Relaxed structures: LuCuPbSe3

In LuCuPbSe3, one Lu atom in 6 was replaced by Zr, Cd or Hf. All runs used one cell of 36 atoms, in which the atoms and the lattice relaxed.

LuCuPbSe3 (Cmcm), relaxed in r2SCAN:
{"group": "Cmcm", "cell": {"a": 4.015, "b": 13.502, "c": 10.421}, "sites": [["Cu", "4c", 0, 0.4685, 0.75], ["Lu", "4a", 0, 0, 0], ["Pb", "4c", 0, 0.2443, 0.25], ["Se", "4c", 0, 0.0777, 0.75], ["Se", "8f", 0, 0.3619, 0.5621]]}

Zr substituting for Lu in LuCuPbSe3 (Cmcm), 1 in 6, spin-polarized, relaxed in r2SCAN:
{"group": "C2/m", "cell": {"a": 13.553, "b": 11.986, "c": 10.368, "beta": 91.88}, "sites": [["Cu", "4i", 0.0301, 0.5, 0.2495], ["Cu", "8j", 0.0331, 0.1638, 0.2449], ["Lu", "2c", 0, 0, 0.5], ["Lu", "4g", 0, 0.333, 0], ["Lu", "4h", 0, 0.3325, 0.5], ["Pb", "4i", 0.244, 0, 0.2589], ["Pb", "8j", 0.2436, 0.3354, 0.2603], ["Se", "4i", 0.0784, 0, 0.7565], ["Se", "4i", 0.1377, 0.5, 0.4437], ["Se", "4i", 0.1381, 0.5, 0.0667], ["Se", "8j", 0.0777, 0.3318, 0.7529], ["Se", "8j", 0.1369, 0.1626, 0.0609], ["Se", "8j", 0.1372, 0.1655, 0.4432], ["Zr", "2a", 0, 0, 0]]}

Zr substituting for Lu in LuCuPbSe3 (Cmcm), 1 in 6, spin-polarized, relaxed in PBEsol:
{"group": "C2/m", "cell": {"a": 13.386, "b": 11.811, "c": 10.191, "beta": 90.94}, "sites": [["Cu", "4i", 0.0314, 0.5, 0.2494], ["Cu", "8j", 0.0336, 0.1629, 0.2447], ["Lu", "2c", 0, 0, 0.5], ["Lu", "4g", 0, 0.3328, 0], ["Lu", "4h", 0, 0.3328, 0.5], ["Pb", "4i", 0.2427, 0, 0.2547], ["Pb", "8j", 0.2402, 0.3343, 0.254], ["Se", "4i", 0.0806, 0, 0.7556], ["Se", "4i", 0.1404, 0.5, 0.0606], ["Se", "4i", 0.1406, 0.5, 0.4434], ["Se", "8j", 0.0788, 0.3316, 0.7516], ["Se", "8j", 0.1392, 0.1621, 0.0555], ["Se", "8j", 0.1395, 0.1656, 0.4422], ["Zr", "2a", 0, 0, 0]]}

Cd substituting for Lu in LuCuPbSe3 (Cmcm), 1 in 6, relaxed in r2SCAN:
{"group": "C2/m", "cell": {"a": 13.558, "b": 12.025, "c": 10.471, "beta": 92.87}, "sites": [["Cd", "2a", 0, 0, 0], ["Cu", "4i", 0.0299, 0.5, 0.7512], ["Cu", "8j", 0.0279, 0.1695, 0.7455], ["Lu", "2c", 0, 0, 0.5], ["Lu", "4g", 0, 0.3316, 0], ["Lu", "4h", 0, 0.3345, 0.5], ["Pb", "4i", 0.2387, 0, 0.7638], ["Pb", "8j", 0.2484, 0.3338, 0.7762], ["Se", "4i", 0.0767, 0, 0.2544], ["Se", "4i", 0.1364, 0.5, 0.9468], ["Se", "4i", 0.1365, 0.5, 0.5735], ["Se", "8j", 0.0782, 0.3345, 0.254], ["Se", "8j", 0.1375, 0.167, 0.5715], ["Se", "8j", 0.1382, 0.1685, 0.9426]]}

Cd substituting for Lu in LuCuPbSe3 (Cmcm), 1 in 6, relaxed in PBEsol:
{"group": "C2/m", "cell": {"a": 13.262, "b": 11.89, "c": 10.339, "beta": 92.26}, "sites": [["Cd", "2a", 0, 0, 0], ["Cu", "4i", 0.0332, 0.5, 0.7513], ["Cu", "8j", 0.0316, 0.1701, 0.7447], ["Lu", "2c", 0, 0, 0.5], ["Lu", "4g", 0, 0.3317, 0], ["Lu", "4h", 0, 0.3341, 0.5], ["Pb", "4i", 0.2383, 0, 0.7622], ["Pb", "8j", 0.2455, 0.3337, 0.768], ["Se", "4i", 0.0756, 0, 0.2533], ["Se", "4i", 0.1401, 0.5, 0.9479], ["Se", "4i", 0.1407, 0.5, 0.5686], ["Se", "8j", 0.0778, 0.3348, 0.2535], ["Se", "8j", 0.1411, 0.1683, 0.9426], ["Se", "8j", 0.1416, 0.1673, 0.565]]}

Hf substituting for Lu in LuCuPbSe3 (Cmcm), 1 in 6, relaxed in r2SCAN:
{"group": "C2/m", "cell": {"a": 13.55, "b": 11.968, "c": 10.351, "beta": 90.56}, "sites": [["Cu", "4i", 0.0304, 0.5, 0.2497], ["Cu", "8j", 0.034, 0.1649, 0.2465], ["Hf", "2a", 0, 0, 0], ["Lu", "2c", 0, 0, 0.5], ["Lu", "4g", 0, 0.3327, 0], ["Lu", "4h", 0, 0.3323, 0.5], ["Pb", "4i", 0.2438, 0, 0.254], ["Pb", "8j", 0.2421, 0.3361, 0.2536], ["Se", "4i", 0.0777, 0, 0.7565], ["Se", "4i", 0.1381, 0.5, 0.0621], ["Se", "4i", 0.1384, 0.5, 0.4403], ["Se", "8j", 0.078, 0.3319, 0.7509], ["Se", "8j", 0.1353, 0.1599, 0.0558], ["Se", "8j", 0.1376, 0.1654, 0.4407]]}

Hf substituting for Lu in LuCuPbSe3 (Cmcm), 1 in 6, relaxed in PBEsol:
{"group": "C2/m", "cell": {"a": 13.388, "b": 11.804, "c": 10.181, "beta": 90.16}, "sites": [["Cu", "4i", 0.0322, 0.5, 0.2498], ["Cu", "8j", 0.0334, 0.1639, 0.2468], ["Hf", "2a", 0, 0, 0], ["Lu", "2c", 0, 0, 0.5], ["Lu", "4g", 0, 0.3327, 0], ["Lu", "4h", 0, 0.3327, 0.5], ["Pb", "4i", 0.2441, 0, 0.2531], ["Pb", "8j", 0.2373, 0.3337, 0.2508], ["Se", "4i", 0.0799, 0, 0.7558], ["Se", "4i", 0.1401, 0.5, 0.0573], ["Se", "4i", 0.1411, 0.5, 0.4424], ["Se", "8j", 0.0792, 0.3318, 0.7503], ["Se", "8j", 0.1376, 0.1599, 0.0536], ["Se", "8j", 0.1398, 0.1654, 0.4412]]}
